Crystal record: TiIrRuCu (Pmmm)

TiIrRuCu was modelled from TiIrRhCu (Pmmm) by replacing Rh by Ru.

Method
We optimised the atoms and lattice with plane-wave r2SCAN, keeping the symmetry. For comparison we relaxed it with PBEsol.

Computing times, on virtual CPUs of a shared Intel Xeon server
Method | k-points | One run
r2SCAN | 10×9×9 | 93 s on 1 CPU
PBEsol | 10×9×9 | 54 s on 1 CPU
r2SCAN+D3(BJ) | 10×9×9 | 56 s on 1 CPU
HSE06 | 8×7×7 | 98 s on 2 CPUs
One run is the wall time to compute the 4-atom cell from scratch, at fixed geometry with those k-points, plus any analysis of its bands, orbitals and charges, which differs between methods.

The plasma energy is the unscreened one, from the bands' slopes on the Fermi surface, which was sampled on a fine grid of its own, and not on the k-mesh. It is not the plasmon's energy, which is shifted by transitions between bands. Among metals that have been measured, Drude fits to optical data mostly come within 10% of such values for simple and noble metals. They are up to about 40% lower for transition metals and their compounds, and lower still for strongly correlated ones. The mean over directions is a root mean square. Spin-orbit coupling can matter with Ir: in tests on metals with 5d elements, it lowered the plasma energy by 5% typically and 17% at most. The resistivity is only the part that phonons cause in a perfect, ordered crystal, by the Boltzmann equation with harmonic phonons and no thermal expansion. In tests, half of 74 compounds measured 1.1 to 2 times r2SCAN's value, or 1.2 to 2.1 times PBEsol's, in part from their defects. A quarter measured more, carbides often several times as much, and a few about a third less than was computed. Spin-orbit coupling is left out, and can matter with Ir: in tests with Ta, W, Re, Ir and Pt, leaving it out put the resistivity 4 to 36% low. The mean over directions is the inverse of the mean conductivity, and is near a polycrystal's value.

Properties
Method | Formation energy (eV/atom) | Volume per atom (Å³) | Resistivity from phonons at 300 K (mean over directions), in μΩ cm | Drude plasma energy (mean over directions), in eV
r2SCAN | −0.396 | 13.54 | 20.5 | 5.32
PBEsol | −0.356 | 13.34 | 19.2 | 5.34

It has no band gap in r2SCAN, and the states at the Fermi level are mainly Ru d and Ir d. It has none in HSE06 either.

Stability
At 0 K, r2SCAN finds no imaginary vibration in a supercell of 144 atoms.

Structure
The crystal is orthorhombic (Pmmm). Its primitive cell in extended XYZ format, in Å:
4
Lattice="3.5776 0 0 0 3.8678 0 0 0 3.9147" pbc="T T T"
Ti 0 0 0
Cu 0 1.934 1.957
Ru 1.789 1.934 0
Ir 1.789 0 1.957